Crystal record: Ca2SnMg2Se5 (I4mm)

This crystal was built from Pb2SnHg2Se5 (I4mm; itself made from Pb4SnS5 by substitution) by replacing Hg by Mg, then replacing Pb by Ca.

The geometry is from r2SCAN (VASP, 450 eV cutoff) under symmetry constraints. Single-point runs followed with the hybrid HSE06 (VASP). Values from PBEsol (VASP) and the machine-learned potential MACE-MPA-0 follow a separate relaxation.

Computing times, on virtual CPUs of a shared Intel Xeon server
Method | k-points | One run
r2SCAN (VASP) | 7×7×7 | 3.7 min on 4 CPUs
PBEsol (VASP) | 7×7×7 | 4.4 min on 1 CPU
r2SCAN-L (VASP) | 7×7×7 | 4.5 min on 2 CPUs
r2SCAN+rVV10 (VASP) | 7×7×7 | 20 min on 2 CPUs
HSE06 (VASP) | 8×8×8 | 58 min on 16 CPUs
MACE-MPA-0 | n/a | under 1 s on 1 CPU
One run is the wall time to compute the 10-atom cell from scratch, at fixed geometry with those k-points, plus any analysis of its bands, orbitals and charges, which differs between methods. HSE06 (VASP) takes its exact exchange from every second k-point along each axis.

The crystal is tetragonal (I4mm). Its primitive cell in extended XYZ format, in Å:
10
Lattice="0 -4.116 0 -4.116 0 0 2.058 -2.058 -14.4562" pbc="T T T"
Se -2.058 -2.058 -0.197
Se 0 -4.116 -8.624
Se -2.058 -2.058 -11.349
Se 0 -4.116 -2.904
Se -2.058 -2.058 -5.728
Sn 0 -4.116 -0.097
Mg -2.058 -2.058 -2.965
Mg -2.058 -2.058 -8.639
Ca 0 -4.116 -5.794
Ca 0 -4.116 -11.529

Ca has 6 Se at 2.83 to 3.12 Å; Mg has 6 Se at 2.71 to 2.91 Å; Sn has 6 Se at 2.81 to 3.21 Å.

Band gap (eV): r2SCAN gives 0.53, HSE06 gives 0.69, PBEsol gives 0.11
Formation energy (eV/atom): r2SCAN gives −1.529, PBEsol gives −1.357, MACE-MPA-0 gives −1.346
Volume per atom (Å³): r2SCAN gives 24.49, PBEsol gives 23.84, MACE-MPA-0 gives 24.85
Bulk modulus (GPa): MACE-MPA-0 gives 49
Harmonic-mean electron mass (m_e): r2SCAN gives 0.131
Harmonic-mean hole mass (m_e): r2SCAN gives 0.11

In r2SCAN the valence edge is mainly Se p and Sn s.

At 0 K, MACE-MPA-0 finds no imaginary vibration in a supercell of 40 atoms.